Relaxed structures: V2Te3

The amount of Bi in a sheet of V2Te3 was varied, by putting it in place of one Te atom (site 1 of 3) in cells of 30, 20 and 10 atoms. In each cell the atoms and the in-plane lattice relaxed.

A sheet of V2Te3, relaxed in r2SCAN:
10
Lattice="9.9955 0.0052 0 -0.5643 3.3056 0 0 0 17.6978" pbc="T T F"
Te 2.932 0.5 6.534
Te 9.515 1.624 7.202
Te 5.994 2.724 7.261
V 3.495 2.298 8.43
V 1.414 0.241 8.689
V 8.018 3.07 9.009
V 5.936 1.013 9.268
Te 3.437 0.587 10.437
Te -0.084 1.687 10.495
Te 6.499 2.81 11.164

A sheet of V2Te3, relaxed in PBEsol:
10
Lattice="9.8644 0.0368 0 -0.5463 3.2007 0 0 0 17.6978" pbc="T T F"
Te 2.884 0.492 6.516
Te 9.402 1.605 7.189
Te 5.932 2.66 7.245
V 3.511 2.246 8.417
V 1.387 0.237 8.69
V 7.931 3.001 9.008
V 5.807 0.991 9.281
Te 3.386 0.578 10.453
Te -0.084 1.633 10.508
Te 6.434 2.745 11.182

Bi substituting for Te (site 1 of 3) in a sheet of V2Te3, 5.56% Bi, relaxed in r2SCAN:
30
Lattice="1.6831 -9.8602 0 8.8448 6.5835 0 0 0 17.6978" pbc="T T F"
Te 4.064 -6.077 6.574
Te 3.486 -2.788 6.578
Te 2.94 0.508 6.574
Te 5.948 2.707 7.143
Te 7.094 -3.837 7.2
Te 10.058 -1.666 7.198
Te 6.542 -0.6 7.2
Te 9.486 1.621 7.195
Te 8.926 4.905 7.195
V 4.643 -4.283 8.473
V 4.081 -0.993 8.473
V 3.559 2.299 8.488
V 2.541 -6.34 8.702
V 1.953 -3.049 8.724
V 1.416 0.251 8.702
V 9.098 -3.537 8.99
V 8.532 -0.219 8.99
V 7.932 3.045 8.955
V 7.046 -5.555 9.155
V 6.472 -2.278 9.243
V 5.927 1.004 9.155
Te 1.59 -8.185 10.497
Te 4.552 -5.984 10.476
Te 1.007 -4.891 10.5
Te 3.987 -2.702 10.474
Te 0.45 -1.625 10.5
Te 3.432 0.582 10.476
Te 7.593 -3.841 11.156
Te 7.011 -0.432 11.156
Bi 6.552 2.81 11.325

Bi substituting for Te (site 1 of 3) in a sheet of V2Te3, 5.56% Bi, relaxed in PBEsol:
30
Lattice="1.6414 -9.6161 0 8.7262 6.4377 0 0 0 17.6978" pbc="T T F"
Te 3.984 -5.922 6.547
Te 2.888 0.498 6.547
Te 3.418 -2.715 6.554
Te 6.99 -3.734 7.204
Te 9.905 -1.608 7.192
Te 6.45 -0.569 7.204
Te 9.355 1.598 7.189
Te 5.873 2.652 7.152
Te 8.808 4.801 7.189
V 4.597 -4.162 8.454
V 4.05 -0.96 8.454
V 3.534 2.253 8.466
V 2.482 -6.178 8.691
V 1.917 -2.972 8.717
V 1.387 0.241 8.691
V 8.97 -3.43 8.995
V 8.418 -0.2 8.995
V 7.837 2.987 8.955
V 6.901 -5.412 9.189
V 5.809 0.984 9.189
V 6.335 -2.217 9.267
Te 1.551 -7.982 10.496
Te 4.468 -5.83 10.474
Te 0.98 -4.773 10.498
Te 3.92 -2.63 10.48
Te 0.436 -1.583 10.498
Te 3.376 0.571 10.474
Te 7.489 -3.723 11.176
Te 6.924 -0.415 11.176
Bi 6.464 2.753 11.352

Bi substituting for Te (site 1 of 3) in a sheet of V2Te3, 8.33% Bi, relaxed in r2SCAN:
20
Lattice="9.941 0.0051 0 -1.1224 6.5653 0 0 0 17.6978" pbc="T T F"
Te 2.933 0.504 6.576
Te 2.357 3.773 6.591
Te 5.927 2.703 7.141
Te 9.463 1.614 7.2
Te 8.907 4.894 7.199
Te 5.39 5.99 7.155
V 3.559 2.289 8.494
V 2.948 5.57 8.481
V 1.419 0.239 8.705
V 0.828 3.523 8.731
V 7.896 3.033 8.961
V 7.376 6.322 8.978
V 5.922 1 9.155
V 5.358 4.31 9.156
Te 3.429 0.581 10.487
Te -0.119 1.677 10.5
Te 2.876 3.867 10.483
Te -0.677 4.944 10.501
Te 5.881 6.072 11.164
Bi 6.511 2.799 11.321

Bi substituting for Te (site 1 of 3) in a sheet of V2Te3, 8.33% Bi, relaxed in PBEsol:
20
Lattice="9.8017 0.0228 0 -1.0949 6.4114 0 0 0 17.6978" pbc="T T F"
Te 2.893 0.495 6.555
Te 2.324 3.691 6.574
Te 5.86 2.651 7.146
Te 9.336 1.595 7.193
Te 8.79 4.796 7.193
Te 5.34 5.863 7.16
V 3.537 2.25 8.479
V 2.955 5.452 8.469
V 1.39 0.233 8.688
V 0.817 3.442 8.724
V 7.807 2.979 8.96
V 7.3 6.195 8.985
V 5.803 0.978 9.182
V 5.249 4.213 9.18
Te 3.368 0.572 10.487
Te -0.118 1.634 10.497
Te 2.831 3.782 10.489
Te -0.665 4.829 10.498
Te 5.816 5.943 11.179
Bi 6.434 2.748 11.339

Bi substituting for Te (site 1 of 3) in a sheet of V2Te3, 16.7% Bi, relaxed in r2SCAN:
10
Lattice="9.8223 -0.0233 0 -0.5639 3.3036 0 0 0 17.6978" pbc="T T F"
Te 2.865 0.489 6.621
Te 5.827 2.695 7.06
Te 9.355 1.597 7.211
V 3.5 2.297 8.512
V 1.371 0.234 8.761
V 7.778 3.028 8.93
V 5.882 1.004 9.062
Te 3.457 0.59 10.512
Te -0.159 1.673 10.515
Bi 6.419 2.796 11.304

Bi substituting for Te (site 1 of 3) in a sheet of V2Te3, 16.7% Bi, relaxed in PBEsol:
10
Lattice="9.6887 -0.0075 0 -0.5511 3.2286 0 0 0 17.6978" pbc="T T F"
Te 2.83 0.483 6.607
Te 5.765 2.645 7.061
Te 9.23 1.576 7.205
V 3.493 2.258 8.498
V 1.346 0.23 8.746
V 7.676 2.972 8.932
V 5.792 0.989 9.092
Te 3.385 0.578 10.507
Te -0.166 1.633 10.505
Bi 6.338 2.743 11.335
